Crystal record: CoPd2Ni4 (R3m)

The starting structure is that of Ni (Fm-3m), with 2/7 of the Ni replaced by Pd and 1/7 of the Ni replaced by Co in one ordered arrangement.

How was it computed?
VASP relaxed the cell in PBEsol, with PBE PAW potentials (Co, Ni, Pd), a 500 eV cutoff, Gaussian smearing of 0.1 eV. That geometry also served for r2SCAN (VASP). A copy was also relaxed with the machine-learned potential MACE-MPA-0.

Computing times, on virtual CPUs of a shared Intel Xeon server
Method | k-points | One run
PBEsol (VASP) | 15×15×15 | not given
r2SCAN (VASP) | 15×15×15 | not given
MACE-MPA-0 | n/a | under 1 s on 1 CPU
PBEsol+DMFT (w2dynamics) | 16×16×16 | 28 min on 16 CPUs
One run is the wall time to compute the 7-atom cell from scratch, at fixed geometry with those k-points, plus any analysis of its bands, orbitals and charges, which differs between methods. DMFT's k-points and times are for primitive cells, which can have fewer atoms, and one run covers its bands and all the iterations of its loop.

The spins were started parallel, and another order may lie lower.

Where are the atoms?
The crystal is trigonal (R3m). Its primitive cell in JSON:
{"lattice_angstrom": [[2.5745, 0.0, 0.0], [-1.2872, -2.2295, 0.0], [0.0, 1.4864, -14.3727]], "species": ["Co", "Ni", "Ni", "Ni", "Ni", "Pd", "Pd"], "fractional": [[0.853, 0.706, 0.559], [0.7184, 0.4368, 0.1552], [0.4296, 0.8593, 0.2889], [0.1419, 0.2837, 0.4256], [0.2858, 0.5715, 0.8572], [0.002, 0.004, 0.006], [0.5693, 0.1387, 0.708]]}

What is known of its stability?
At 0 K, MACE-MPA-0 finds no imaginary vibration at the zone centre. In PBEsol it is unstable against its elements.

What does the calculation predict?
Property | Method and value
Formation energy (eV/atom) | PBEsol gives 0.087, MACE-MPA-0 gives 0.083
Spin moment per atom (μB) | PBEsol gives 0.69, r2SCAN gives 0.81
Volume per atom (Å³) | PBEsol gives 11.79, MACE-MPA-0 gives 12.41
Bulk modulus (GPa) | MACE-MPA-0 gives 195

It has no band gap in PBEsol, and the states at the Fermi level are mainly Ni d. Dynamical mean-field theory (PBEsol+DMFT in w2dynamics; U = 7.3 eV and J = 0.88 eV on Co d; U = 8.5 eV and J = 0.93 eV on Ni d; U = 5.1 eV and J = 0.7 eV on Pd d) describes the paramagnet at 600 K. Such results depend on U and J. The paramagnet is a metal whose quasiparticles are damped, so its mass enhancement is rough. It has a mass enhancement of 3.0 and unscreened d moments of up to 1.5 μB.